Relaxed structures: Ge8S3Se5

Hydrostatic pressure was applied to Ge8S3Se5. The atoms and the lattice relaxed at each pressure.

Ge8S3Se5 (C2/m), unstable to distortion according to a learned potential, relaxed in PBE (GPAW):
{"group": "C2/m", "cell": {"a": 13.629, "b": 7.87, "c": 6.819, "beta": 109.44}, "sites": [["Ge", "4i", 0.1195, 0, 0.7477], ["Ge", "4i", 0.1217, 0.5, 0.7416], ["Ge", "8j", 0.1214, 0.2448, 0.25], ["S", "2a", 0, 0, 0], ["S", "4h", 0, 0.2489, 0.5], ["Se", "2b", 0, 0.5, 0], ["Se", "4e", 0.25, 0.25, 0], ["Se", "4i", 0.2492, 0.5, 0.4941]]}

Ge8S3Se5 (C2/m), unstable to distortion according to a learned potential, relaxed in PBEsol (VASP):
{"group": "C2/m", "cell": {"a": 13.428, "b": 7.755, "c": 6.721, "beta": 109.44}, "sites": [["Ge", "4i", 0.1192, 0, 0.7477], ["Ge", "4i", 0.1217, 0.5, 0.7414], ["Ge", "8j", 0.1212, 0.2446, 0.2501], ["S", "2a", 0, 0, 0], ["S", "4h", 0, 0.2488, 0.5], ["Se", "2b", 0, 0.5, 0], ["Se", "4e", 0.25, 0.25, 0], ["Se", "4i", 0.2491, 0.5, 0.4936]]}

Ge8S3Se5 (C2/m), at 0.5 GPa, relaxed in r2SCAN (VASP):
{"group": "C2/m", "cell": {"a": 13.508, "b": 7.798, "c": 6.761, "beta": 109.42}, "sites": [["Ge", "4i", 0.1197, 0, 0.7479], ["Ge", "4i", 0.1219, 0.5, 0.7419], ["Ge", "8j", 0.1214, 0.2452, 0.25], ["S", "2a", 0, 0, 0], ["S", "4h", 0, 0.2489, 0.5], ["Se", "2b", 0, 0.5, 0], ["Se", "4e", 0.25, 0.25, 0], ["Se", "4i", 0.2492, 0.5, 0.4944]]}

Ge8S3Se5 (C2/m), at 0.5 GPa, relaxed in PBE (GPAW):
{"group": "C2/m", "cell": {"a": 13.591, "b": 7.85, "c": 6.801, "beta": 109.45}, "sites": [["Ge", "4i", 0.1195, 0, 0.7478], ["Ge", "4i", 0.1217, 0.5, 0.7415], ["Ge", "8j", 0.1214, 0.2448, 0.25], ["S", "2a", 0, 0, 0], ["S", "4h", 0, 0.2489, 0.5], ["Se", "2b", 0, 0.5, 0], ["Se", "4e", 0.25, 0.25, 0], ["Se", "4i", 0.2492, 0.5, 0.494]]}

Ge8S3Se5 (C2/m), at 0.5 GPa, relaxed in PBEsol (VASP):
{"group": "C2/m", "cell": {"a": 13.396, "b": 7.737, "c": 6.705, "beta": 109.44}, "sites": [["Ge", "4i", 0.1192, 0, 0.7477], ["Ge", "4i", 0.1217, 0.5, 0.7414], ["Ge", "8j", 0.1212, 0.2445, 0.2501], ["S", "2a", 0, 0, 0], ["S", "4h", 0, 0.2488, 0.5], ["Se", "2b", 0, 0.5, 0], ["Se", "4e", 0.25, 0.25, 0], ["Se", "4i", 0.2491, 0.5, 0.4935]]}

Ge8S3Se5 (C2/m), at 1 GPa, relaxed in r2SCAN (VASP):
{"group": "C2/m", "cell": {"a": 13.472, "b": 7.782, "c": 6.744, "beta": 109.44}, "sites": [["Ge", "4i", 0.1197, 0, 0.7479], ["Ge", "4i", 0.1218, 0.5, 0.7418], ["Ge", "8j", 0.1214, 0.2451, 0.25], ["S", "2a", 0, 0, 0], ["S", "4h", 0, 0.2489, 0.5], ["Se", "2b", 0, 0.5, 0], ["Se", "4e", 0.25, 0.25, 0], ["Se", "4i", 0.2492, 0.5, 0.4943]]}

Ge8S3Se5 (C2/m), at 1 GPa, relaxed in PBE (GPAW):
{"group": "C2/m", "cell": {"a": 13.555, "b": 7.829, "c": 6.784, "beta": 109.44}, "sites": [["Ge", "4i", 0.1194, 0, 0.7478], ["Ge", "4i", 0.1217, 0.5, 0.7415], ["Ge", "8j", 0.1213, 0.2447, 0.25], ["S", "2a", 0, 0, 0], ["S", "4h", 0, 0.2489, 0.5], ["Se", "2b", 0, 0.5, 0], ["Se", "4e", 0.25, 0.25, 0], ["Se", "4i", 0.2491, 0.5, 0.4939]]}

Ge8S3Se5 (C2/m), at 1 GPa, relaxed in PBEsol (VASP):
{"group": "C2/m", "cell": {"a": 13.362, "b": 7.719, "c": 6.692, "beta": 109.44}, "sites": [["Ge", "4i", 0.1193, 0, 0.7476], ["Ge", "4i", 0.1216, 0.5, 0.7412], ["Ge", "8j", 0.1212, 0.2444, 0.2501], ["S", "2a", 0, 0, 0], ["S", "4h", 0, 0.2489, 0.5], ["Se", "2b", 0, 0.5, 0], ["Se", "4e", 0.25, 0.25, 0], ["Se", "4i", 0.249, 0.5, 0.4933]]}

Ge8S3Se5 (C2/m), at 1.5 GPa, relaxed in r2SCAN (VASP):
{"group": "C2/m", "cell": {"a": 13.436, "b": 7.767, "c": 6.729, "beta": 109.47}, "sites": [["Ge", "4i", 0.1197, 0, 0.7478], ["Ge", "4i", 0.1218, 0.5, 0.7417], ["Ge", "8j", 0.1214, 0.2451, 0.2499], ["S", "2a", 0, 0, 0], ["S", "4h", 0, 0.2489, 0.5], ["Se", "2b", 0, 0.5, 0], ["Se", "4e", 0.25, 0.25, 0], ["Se", "4i", 0.2492, 0.5, 0.4943]]}

Ge8S3Se5 (C2/m), at 1.5 GPa, relaxed in PBE (GPAW):
{"group": "C2/m", "cell": {"a": 13.522, "b": 7.81, "c": 6.766, "beta": 109.45}, "sites": [["Ge", "4i", 0.1194, 0, 0.7478], ["Ge", "4i", 0.1216, 0.5, 0.7414], ["Ge", "8j", 0.1213, 0.2447, 0.25], ["S", "2a", 0, 0, 0], ["S", "4h", 0, 0.2489, 0.5], ["Se", "2b", 0, 0.5, 0], ["Se", "4e", 0.25, 0.25, 0], ["Se", "4i", 0.2491, 0.5, 0.4938]]}

Ge8S3Se5 (C2/m), at 1.5 GPa, relaxed in PBEsol (VASP):
{"group": "C2/m", "cell": {"a": 13.334, "b": 7.702, "c": 6.676, "beta": 109.44}, "sites": [["Ge", "4i", 0.1193, 0, 0.7478], ["Ge", "4i", 0.1215, 0.5, 0.741], ["Ge", "8j", 0.1212, 0.2444, 0.2501], ["S", "2a", 0, 0, 0], ["S", "4h", 0, 0.249, 0.5], ["Se", "2b", 0, 0.5, 0], ["Se", "4e", 0.25, 0.25, 0], ["Se", "4i", 0.249, 0.5, 0.4932]]}
